Cs2InCrBr6 (Fm-3m)

The starting structure is a calculated one from the Alexandria database (agm004471301).

HSE06: hybrid DFT (our DFT code), gave the structure
r2SCAN: meta-GGA DFT (our DFT code), relaxed for itself

Computing times, on virtual CPUs of a shared AMD EPYC server
Method | k-points | One run
HSE06 (our DFT code) | 4×4×4 | 44 s on 6 CPUs
HSE06 (VASP) | 2×2×2 | not given
r2SCAN (our DFT code) | 4×4×4 | 56 s on 1 CPU
r2SCAN+SOC (VASP) | 4×4×4 | not given
r2SCAN+rVV10 (VASP) | 4×4×4 | not given
MVS (VASP) | 4×4×4 | not given
r2SCAN50 (VASP) | 2×2×2 | not given
PBEsol+DMFT (w2dynamics) | 6×6×6 | not given
One run is the wall time to compute the 10-atom cell from scratch, at fixed geometry with those k-points, plus any analysis of its bands, orbitals and charges, which differs between methods. Semilocal runs correct the energies, forces and stresses of HSE06 (VASP) and r2SCAN50 (VASP) for a coarse k-mesh, and a single run's time leaves them out. DMFT's k-points and times are for primitive cells, which can have fewer atoms, and one run covers its bands and all the iterations of its loop.

The formation energy's elemental references include the Br2 molecule. Bulk Cs2InCrBr6 was computed with parallel spins. At its relaxed geometry under PBEsol, the lower of two antiparallel starts ends about 30 meV per magnetic atom lower, so the moment, gap and stability given are not the ground state's.

Property | Method and value
Band gap (eV) | HSE06 gives 1.66, r2SCAN gives 0.89
Formation energy (eV/atom) | HSE06 gives −1.433, r2SCAN gives −1.556
Spin moment per atom (μB) | HSE06 gives 0.30, r2SCAN gives 0.30
Volume per atom (Å³) | HSE06 gives 36.12, r2SCAN gives 34.99

In HSE06 the valence edge is mainly In s and Br p; the conduction edge is mainly Cr d. r2SCAN50 typically makes a semiconductor's gap 2.2 eV too wide. The hybrid r2SCAN50 in the program VASP disagrees on the band gap, giving 3.73 eV. LDA in the program GPAW disagrees on the volume per atom, giving 31.35 Å³. Dynamical mean-field theory (PBEsol+DMFT in w2dynamics; U = 5.7 eV and J = 0.7 eV on Cr d; a static U of 3 eV on Br p) describes the paramagnet at 600 K. Such results depend on U and J, and a gap is typically 0.6 eV off. The paramagnet is an insulator, whose states are 42% Cr d just below the gap and 51% just above. It has a gap of about 1.0 eV and unscreened d moments of up to 3.3 μB.

At 0 K, PBEsol in our DFT code finds no imaginary vibration at the zone centre, though the machine-learned potential PET-OMat-S finds a vibration that is very soft or unstable.

The crystal is cubic (Fm-3m). Its primitive cell in fractional coordinates:
a, b, c = 7.994, 7.994, 7.994 Å; α, β, γ = 60°, 60°, 60°
Cr 0.5 0.5 0.5
Br 0.7239 0.2761 0.2761
Br 0.2761 0.7239 0.7239
Br 0.2761 0.7239 0.2761
Br 0.7239 0.2761 0.7239
Br 0.2761 0.2761 0.7239
Br 0.7239 0.7239 0.2761
In 0 0 0
Cs 0.25 0.25 0.25
Cs 0.75 0.75 0.75